Relaxed structures: NpCl3

In NpCl3, every Cl atom was replaced by F, Br or I. Each began in the structure of NpCl3, and the atoms and the lattice relaxed within its symmetry.

NpCl3 (P63/m), spin-polarized, relaxed in r2SCAN (our DFT code):
{"group": "P6_3/m", "cell": {"a": 7.431, "c": 4.317}, "sites": [["Cl", "6h", 0.0859, 0.39, 0.75], ["Np", "2c", "1/3", "2/3", 0.25]]}

NpCl3 (P63/m), spin-polarized, relaxed in HISS (our DFT code):
{"group": "P6_3/m", "cell": {"a": 7.42, "c": 4.327}, "sites": [["Cl", "6h", 0.0859, 0.3916, 0.75], ["Np", "2c", "1/3", "2/3", 0.25]]}

NpF3 (P63/m), spin-polarized, relaxed in r2SCAN (our DFT code):
{"group": "P6_3/m", "cell": {"a": 6.193, "c": 3.847}, "sites": [["F", "6h", 0.0883, 0.4123, 0.75], ["Np", "2c", "1/3", "2/3", 0.25]]}

NpF3 (P63/m), spin-polarized, relaxed in HSE06 (our DFT code):
{"group": "P6_3/m", "cell": {"a": 6.23, "c": 3.855}, "sites": [["F", "6h", 0.0872, 0.4159, 0.75], ["Np", "2c", "1/3", "2/3", 0.25]]}

NpF3 (P63/m), spin-polarized, relaxed in HISS (our DFT code):
{"group": "P6_3/m", "cell": {"a": 6.229, "c": 3.851}, "sites": [["F", "6h", 0.0876, 0.4166, 0.75], ["Np", "2c", "1/3", "2/3", 0.25]]}

NpBr3 (P63/m), spin-polarized, relaxed in HISS (our DFT code):
{"group": "P6_3/m", "cell": {"a": 7.914, "c": 4.476}, "sites": [["Br", "6h", 0.0865, 0.389, 0.75], ["Np", "2c", "1/3", "2/3", 0.25]]}

NpI3 (P63/m), spin-polarized, unstable to distortion according to a learned potential, relaxed in AM05+U (VASP):
{"group": "P6_3/m", "cell": {"a": 8.727, "c": 4.584}, "sites": [["I", "6h", 0.0887, 0.3897, 0.75], ["Np", "2c", "1/3", "2/3", 0.25]]}

NpI3 (P63/m), spin-polarized, unstable to distortion according to a learned potential, relaxed in MS0 (VASP):
{"group": "P6_3/m", "cell": {"a": 8.75, "c": 4.668}, "sites": [["I", "6h", 0.0899, 0.3916, 0.75], ["Np", "2c", "1/3", "2/3", 0.25]]}
